Relaxed structures: As

Biaxial strain was applied to pure As in the (0001) plane. Positive strain is tensile. The atoms and the rest of the lattice relaxed, so that the only stress is the imposed one.

As (R-3m), -2.4% biaxial strain in the (0001) plane, relaxed in r2SCAN+D3(BJ) (VASP):
{"group": "R-3m", "cell": {"a": 3.669, "c": 11.429}, "sites": [["As", "6c", 0, 0, 0.2239]]}

As (R-3m), -2.4% biaxial strain in the (0001) plane, relaxed in rev-vdW-DF2 (VASP):
{"group": "R-3m", "cell": {"a": 3.724, "c": 10.872}, "sites": [["As", "6c", 0, 0, 0.228]]}

As (R-3m), -2.4% biaxial strain in the (0001) plane, relaxed in PBEsol+D3(BJ) (GPAW) (doubtful: it relaxed to a cell whose proportions differ from the given one's by over 8%):
{"group": "R-3m", "cell": {"a": 3.661, "c": 10.04}, "sites": [["As", "6c", 0, 0, 0.2333]]}

As (R-3m), -2.4% biaxial strain in the (0001) plane, relaxed in r2SCAN+rVV10 (VASP):
{"group": "R-3m", "cell": {"a": 3.678, "c": 11.565}, "sites": [["As", "6c", 0, 0, 0.2234]]}

As (R-3m), -2.4% biaxial strain in the (0001) plane, relaxed in LDA (CP2K) (doubtful: it relaxed to a cell whose proportions differ from the given one's by over 8%):
{"group": "R-3m", "cell": {"a": 3.673, "c": 10.285}, "sites": [["As", "6c", 0, 0, 0.2309]]}

As (R-3m), -1.2% biaxial strain in the (0001) plane, relaxed in r2SCAN+D3(BJ) (VASP):
{"group": "R-3m", "cell": {"a": 3.714, "c": 10.848}, "sites": [["As", "6c", 0, 0, 0.2261]]}

As (R-3m), -1.2% biaxial strain in the (0001) plane, relaxed in rev-vdW-DF2 (VASP):
{"group": "R-3m", "cell": {"a": 3.77, "c": 10.62}, "sites": [["As", "6c", 0, 0, 0.2285]]}

As (R-3m), -1.2% biaxial strain in the (0001) plane, relaxed in PBEsol+D3(BJ) (GPAW) (doubtful: it relaxed to a cell whose proportions differ from the given one's by over 8%):
{"group": "R-3m", "cell": {"a": 3.706, "c": 9.889}, "sites": [["As", "6c", 0, 0, 0.2328]]}

As (R-3m), -1.2% biaxial strain in the (0001) plane, relaxed in r2SCAN+rVV10 (VASP):
{"group": "R-3m", "cell": {"a": 3.723, "c": 11.01}, "sites": [["As", "6c", 0, 0, 0.2254]]}

As (R-3m), -1.2% biaxial strain in the (0001) plane, relaxed in LDA (CP2K):
{"group": "R-3m", "cell": {"a": 3.719, "c": 10.101}, "sites": [["As", "6c", 0, 0, 0.2309]]}

As (R-3m), +1.2% biaxial strain in the (0001) plane, relaxed in r2SCAN+D3(BJ) (VASP):
{"group": "R-3m", "cell": {"a": 3.804, "c": 10.357}, "sites": [["As", "6c", 0, 0, 0.2274]]}

As (R-3m), +1.2% biaxial strain in the (0001) plane, relaxed in rev-vdW-DF2 (VASP):
{"group": "R-3m", "cell": {"a": 3.861, "c": 10.276}, "sites": [["As", "6c", 0, 0, 0.229]]}

As (R-3m), +1.2% biaxial strain in the (0001) plane, relaxed in PBEsol+D3(BJ) (GPAW):
{"group": "R-3m", "cell": {"a": 3.796, "c": 9.664}, "sites": [["As", "6c", 0, 0, 0.2326]]}

As (R-3m), +1.2% biaxial strain in the (0001) plane, relaxed in r2SCAN+rVV10 (VASP):
{"group": "R-3m", "cell": {"a": 3.813, "c": 10.443}, "sites": [["As", "6c", 0, 0, 0.227]]}

As (R-3m), +1.2% biaxial strain in the (0001) plane, relaxed in LDA (CP2K):
{"group": "R-3m", "cell": {"a": 3.809, "c": 9.856}, "sites": [["As", "6c", 0, 0, 0.2309]]}

As (R-3m), +2.4% biaxial strain in the (0001) plane, relaxed in r2SCAN+D3(BJ) (VASP):
{"group": "R-3m", "cell": {"a": 3.849, "c": 10.201}, "sites": [["As", "6c", 0, 0, 0.2275]]}

As (R-3m), +2.4% biaxial strain in the (0001) plane, relaxed in rev-vdW-DF2 (VASP):
{"group": "R-3m", "cell": {"a": 3.907, "c": 10.161}, "sites": [["As", "6c", 0, 0, 0.229]]}

As (R-3m), +2.4% biaxial strain in the (0001) plane, relaxed in PBEsol+D3(BJ) (GPAW):
{"group": "R-3m", "cell": {"a": 3.841, "c": 9.573}, "sites": [["As", "6c", 0, 0, 0.2324]]}

As (R-3m), +2.4% biaxial strain in the (0001) plane, relaxed in r2SCAN+rVV10 (VASP):
{"group": "R-3m", "cell": {"a": 3.859, "c": 10.278}, "sites": [["As", "6c", 0, 0, 0.2272]]}

As (R-3m), +2.4% biaxial strain in the (0001) plane, relaxed in LDA (CP2K):
{"group": "R-3m", "cell": {"a": 3.854, "c": 9.76}, "sites": [["As", "6c", 0, 0, 0.2309]]}

As (R-3m), +2.4% biaxial strain in the (0001) plane, other dimensions held, relaxed in r2SCAN+D3(BJ) (VASP):
{"group": "R-3m", "cell": {"a": 3.849, "c": 10.543}, "sites": [["As", "6c", 0, 0, 0.2258]]}

As (R-3m), +2.4% biaxial strain in the (0001) plane, other dimensions held, relaxed in rev-vdW-DF2 (VASP):
{"group": "R-3m", "cell": {"a": 3.907, "c": 10.457}, "sites": [["As", "6c", 0, 0, 0.2275]]}

As (R-3m), +2.4% biaxial strain in the (0001) plane, other dimensions held, relaxed in PBEsol+D3(BJ) (GPAW):
{"group": "R-3m", "cell": {"a": 3.841, "c": 9.763}, "sites": [["As", "6c", 0, 0, 0.2314]]}

As (R-3m), +2.4% biaxial strain in the (0001) plane, other dimensions held, relaxed in r2SCAN+rVV10 (VASP):
{"group": "R-3m", "cell": {"a": 3.859, "c": 10.638}, "sites": [["As", "6c", 0, 0, 0.2255]]}

As (R-3m), +2.4% biaxial strain in the (0001) plane, other dimensions held, relaxed in LDA (CP2K):
{"group": "R-3m", "cell": {"a": 3.854, "c": 9.962}, "sites": [["As", "6c", 0, 0, 0.2297]]}
